Relaxed structures: CuAlTe2

A uniaxial stress strained CuAlTe2 along [110]. Positive strain is tensile. The atoms and the rest of the lattice relaxed, so that the only stress is the imposed one.

CuAlTe2 (I-42d), -2.4% uniaxial strain along [110], relaxed in PBE (GPAW):
{"group": "Fdd2", "cell": {"a": 8.408, "b": 8.619, "c": 12.263}, "sites": [["Al", "8a", 0, 0, 0.5009], ["Cu", "8a", 0, 0, 0.0013], ["Te", "16b", 0.0049, 0.2455, 0.1239]]}

CuAlTe2 (I-42d), -1.2% uniaxial strain along [110], relaxed in PBE (GPAW):
{"group": "Fdd2", "cell": {"a": 8.511, "b": 8.616, "c": 12.185}, "sites": [["Al", "8a", 0, 0, 0.5005], ["Cu", "8a", 0, 0, 0.0006], ["Te", "16b", 0.0046, 0.2455, 0.1245]]}

CuAlTe2 (I-42d), +1.2% uniaxial strain along [110], relaxed in PBE (GPAW):
{"group": "Fdd2", "cell": {"a": 8.613, "b": 8.718, "c": 12.025}, "sites": [["Al", "8a", 0, 0, 0.7505], ["Cu", "8a", 0, 0, 0.2505], ["Te", "16b", 0.0042, 0.2459, 0.3745]]}

CuAlTe2 (I-42d), +2.4% uniaxial strain along [110], relaxed in PBE (GPAW):
{"group": "Fdd2", "cell": {"a": 8.614, "b": 8.821, "c": 11.942}, "sites": [["Al", "8a", 0, 0, 0.751], ["Cu", "8a", 0, 0, 0.2509], ["Te", "16b", 0.0041, 0.2462, 0.374]]}

CuAlTe2 (I-42d), +2.4% uniaxial strain along [110], other dimensions held, relaxed in PBE (GPAW):
{"group": "Fdd2", "cell": {"a": 8.614, "b": 8.821, "c": 12.105}, "sites": [["Al", "8a", 0, 0, 0.751], ["Cu", "8a", 0, 0, 0.2509], ["Te", "16b", 0.004, 0.2462, 0.3741]]}
